Relaxed structures: SiGeO4

In strained SiGeO4, one Ge atom in 4 was replaced by Ti, Ag or In. All runs used one cell of 24 atoms, in which the atoms and the lattice normal to the strained plane relaxed.

SiGeO4 (Cmmm), under -2.25% of biaxial strain in the (001) plane ({001} on the underlying tetragonal axes), relaxed in PBEsol (VASP):
{"group": "Cmmm", "cell": {"a": 5.926, "b": 5.991, "c": 2.824}, "sites": [["Ge", "2c", 0, 0.5, 0.5], ["O", "4g", 0.2043, 0.5, 0], ["O", "4j", 0, 0.1876, 0.5], ["Si", "2a", 0, 0, 0]]}

Ti substituting for Ge in SiGeO4 (Cmmm), under -2.25% of biaxial strain in the (001) plane ({001} on the underlying tetragonal axes), 1 in 4, relaxed in PBEsol (VASP):
{"group": "Immm", "cell": {"a": 5.926, "b": 5.991, "c": 11.385}, "sites": [["Ge", "2d", 0, 0.5, 0], ["Ge", "4j", 0, 0.5, 0.2489], ["O", "4g", 0, 0.1872, 0], ["O", "4h", 0, 0.1844, 0.5], ["O", "8l", 0, 0.1885, 0.2514], ["O", "8m", 0.2043, 0.5, 0.1243], ["O", "8m", 0.2077, 0.5, 0.3716], ["Si", "4i", 0, 0, 0.1265], ["Si", "4i", 0, 0, 0.3757], ["Ti", "2b", 0, 0.5, 0.5]]}

Ag substituting for Ge in SiGeO4 (Cmmm), under -2.25% of biaxial strain in the (001) plane ({001} on the underlying tetragonal axes), 1 in 4, spin-polarized, relaxed in PBEsol (VASP):
{"group": "Immm", "cell": {"a": 5.926, "b": 5.991, "c": 11.519}, "sites": [["Ag", "2b", 0, 0.5, 0.5], ["Ge", "2d", 0, 0.5, 0], ["Ge", "4j", 0, 0.5, 0.2474], ["O", "4g", 0, 0.1864, 0], ["O", "4h", 0, 0.1727, 0.5], ["O", "8l", 0, 0.188, 0.251], ["O", "8m", 0.2034, 0.5, 0.1246], ["O", "8m", 0.2109, 0.5, 0.3659], ["Si", "4i", 0, 0, 0.1256], ["Si", "4i", 0, 0, 0.3729]]}

In substituting for Ge in SiGeO4 (Cmmm), under -2.25% of biaxial strain in the (001) plane ({001} on the underlying tetragonal axes), 1 in 4, relaxed in PBEsol (VASP):
{"group": "Immm", "cell": {"a": 5.926, "b": 5.991, "c": 11.631}, "sites": [["Ge", "2d", 0, 0.5, 0], ["Ge", "4j", 0, 0.5, 0.2474], ["In", "2b", 0, 0.5, 0.5], ["O", "4g", 0, 0.186, 0], ["O", "4h", 0, 0.1725, 0.5], ["O", "8l", 0, 0.1894, 0.2543], ["O", "8m", 0.2029, 0.5, 0.124], ["O", "8m", 0.216, 0.5, 0.3621], ["Si", "4i", 0, 0, 0.1293], ["Si", "4i", 0, 0, 0.3749]]}
